Orthorhombic Na2CdCrF7 from first principles

The starting structure is that of Na2MgAlF7 (Ima2), with Al replaced by Cr, and Mg replaced by Cd.

VASP relaxed the atoms and the lattice in PBE+U, with PBE PAW potentials (F, Na_pv, Cr_pv, Cd), a 520 eV cutoff, Gaussian smearing of 0.05 eV, U = 3.7 eV on Cr d and 4×4×4 k-points along the computed cell's own vectors. r2SCAN was run once at that geometry, with no U, from the same starting spins. Its potential for Cr has the 3p shell in the core. The spins are collinear and spin–orbit coupling is left out, so no moment has an orbital part. An atom's moment is the part within a sphere round it, so the atoms' moments needn't add up to the cell's. In a test, such moments on V to Ni lay typically 0.2 to 0.4 μB from measured ordered moments. In a test, a search of spin orders like the one below ended with antiparallel spins for three in four known antiferromagnets, and with parallel ones for seven in eight ferromagnets.

Computing times, on virtual CPUs of a shared server
Method | k-points | Work | Runs | Total CPU time
PBE+U (VASP) | 4×4×4 | 1 cell of 22 atoms, relaxed | 11 | 7.8 h
r2SCAN (VASP) | 4×4×4 | 1 cell of 22 atoms, fixed geometry | 1 | 2 h
A total includes any relaxation, mostly from another method's geometry, and further runs for band edges, spin states, other properties or references, whose cells and meshes can differ.

The PBE+U formation energy is against the pure elements, each relaxed by the same method but with no U on Cr. It includes the fitted corrections of Wang et al. (2021) that the Materials Project uses: −0.462 eV for each F and −1.999 eV for each Cr. In a test on known compounds, such values lay typically 0.05 eV per atom from measured enthalpies, and over 0.18 in one case of ten. It doesn't show whether the crystal is stable against other compounds.

The crystal is orthorhombic, Ima2 (No. 46), with a = 11.054 Å, b = 7.701 Å, c = 7.769 Å. These and the sites are of the conventional cell, and the computed one has 22 atoms.

Element | Site | Position | Spin moment in PBE+U (μB) | Spin moment in r2SCAN (μB)
F | 8c | 0.1172, 0.5436, 0.0832 | 0.00 | 0.01
F | 8c | 0.6130, 0.0471, 0.2137 | 0.00 | 0.01
F | 4b | 1/4, 0.5988, 0.3946 | 0.00 | 0.00
F | 8c | 0.0662, 0.2359, 0.3954 | 0.00 | 0.01
Na | 4b | 1/4, 0.3209, 0.2427 | 0.00 | 0.00
Na | 4a | 0, 0, 0.9557 | 0.00 | 0.00
Cr | 4a | 0, 0, 0.4011 | 2.92 | 2.87
Cd | 4b | 3/4, 0.2464, 0.1463 | 0.00 | 0.00

Net spin moment of the 22-atom cell: PBE+U gives 6.00 μB, r2SCAN gives 6.00 μB
Formation energy: PBE+U gives −2.885 eV/atom
Volume: PBE+U gives 15.03 Å³ per atom

In PBE+U the state given has parallel spins, and a gap at the computed k-points. Its spins started with sizes of 4 μB on Cr. The crystal was first relaxed from a start with parallel spins, and one other pattern of signs was then tried at that geometry. The first state is the one given. The other had antiparallel spins that cancel, and lay within 1 meV per atom of Cr of it, above or below. So small a difference leaves the true order open. The relaxation kept the symmetry of the atoms and their starting spins. Any distortions of under 0.02 Å were then averaged out.